Relaxed structures: Cd2Zn2S3Se

In Cd2Zn2S3Se, a fraction x of the Cd atoms was replaced by Mg. Every composition used one cell of 8 atoms with 2 of these sites, and the atoms and the lattice relaxed.

Cd2Zn2S3Se (Cmm2), relaxed in HSE06 (our DFT code):
{"group": "Cmm2", "cell": {"a": 8.027, "b": 8.076, "c": 5.773}, "sites": [["Cd", "4d", 0.2449, 0.5, 0.0066], ["S", "2b", 0, 0.5, 0.7255], ["S", "4c", 0.25, 0.25, 0.2729], ["Se", "2a", 0, 0, 0.726], ["Zn", "4e", 0, 0.2571, 0.4947]]}

Cd2Zn2S3Se (Cmm2), relaxed in LDA (our DFT code):
{"group": "Cmm2", "cell": {"a": 7.83, "b": 7.884, "c": 5.654}, "sites": [["Cd", "4d", 0.2443, 0.5, 0.0069], ["S", "2b", 0, 0.5, 0.7238], ["S", "4c", 0.25, 0.25, 0.2744], ["Se", "2a", 0, 0, 0.7247], ["Zn", "4e", 0, 0.2572, 0.4944]]}

Cd2Zn2S3Se (Cmm2), relaxed in optB88-vdW (SIESTA):
{"group": "Cmm2", "cell": {"a": 8.015, "b": 8.087, "c": 5.78}, "sites": [["Cd", "4d", 0.2459, 0.5, 0.0075], ["S", "2b", 0, 0.5, 0.7254], ["S", "4c", 0.25, 0.25, 0.2746], ["Se", "2a", 0, 0, 0.722], ["Zn", "4e", 0, 0.2591, 0.4942]]}

MgCdZn2S3Se (Cm), relaxed in HSE06 (our DFT code):
{"group": "Cm", "cell": {"a": 7.962, "b": 8.0, "c": 5.714, "beta": 90.04}, "sites": [["Cd", "2a", 0.2551, 0, 0.0052], ["Mg", "2a", 0.2426, 0.5, 0.0082], ["S", "2a", 0.0062, 0.5, 0.7311], ["S", "4b", 0.2505, 0.2557, 0.2668], ["Se", "2a", 0.4933, 0.5, 0.7327], ["Zn", "4b", 0.0009, 0.2563, 0.4946]]}

MgCdZn2S3Se (Cm), relaxed in LDA (our DFT code):
{"group": "Cm", "cell": {"a": 7.774, "b": 7.821, "c": 5.623, "beta": 90.04}, "sites": [["Cd", "2a", 0.2554, 0, 0.995], ["Mg", "2a", 0.2418, 0.5, 0.9912], ["S", "2a", 0.0052, 0.5, 0.2723], ["S", "4b", 0.251, 0.2543, 0.7304], ["Se", "2a", 0.4936, 0.5, 0.2694], ["Zn", "4b", 0.001, 0.2565, 0.5057]]}

MgCdZn2S3Se (Cm), relaxed in optB88-vdW (SIESTA):
{"group": "Cm", "cell": {"a": 7.976, "b": 8.04, "c": 5.717, "beta": 90.03}, "sites": [["Cd", "2a", 0.255, 0, 0.0075], ["Mg", "2a", 0.2443, 0.5, 0.0068], ["S", "2a", 0.0056, 0.5, 0.7301], ["S", "4b", 0.2502, 0.256, 0.2686], ["Se", "2a", 0.4941, 0.5, 0.7298], ["Zn", "4b", 0.0003, 0.2577, 0.4943]]}

Mg2Zn2S3Se (Cmm2), relaxed in HSE06 (our DFT code):
{"group": "Cmm2", "cell": {"a": 7.916, "b": 7.944, "c": 5.63}, "sites": [["Mg", "4d", 0.2429, 0.5, 0.0071], ["S", "2b", 0, 0.5, 0.737], ["S", "4c", 0.25, 0.25, 0.2603], ["Se", "2a", 0, 0, 0.7394], ["Zn", "4e", 0, 0.2557, 0.4944]]}

Mg2Zn2S3Se (Cmm2), relaxed in r2SCAN (our DFT code):
{"group": "Cmm2", "cell": {"a": 7.885, "b": 7.915, "c": 5.616}, "sites": [["Mg", "4d", 0.243, 0.5, 0.007], ["S", "2b", 0, 0.5, 0.7353], ["S", "4c", 0.25, 0.25, 0.2618], ["Se", "2a", 0, 0, 0.7382], ["Zn", "4e", 0, 0.2558, 0.4944]]}

Mg2Zn2S3Se (Cmm2), relaxed in LDA (our DFT code):
{"group": "Cmm2", "cell": {"a": 7.751, "b": 7.79, "c": 5.549}, "sites": [["Mg", "4d", 0.2427, 0.5, 0.0072], ["S", "2b", 0, 0.5, 0.7324], ["S", "4c", 0.25, 0.25, 0.2642], ["Se", "2a", 0, 0, 0.7364], ["Zn", "4e", 0, 0.2559, 0.4942]]}
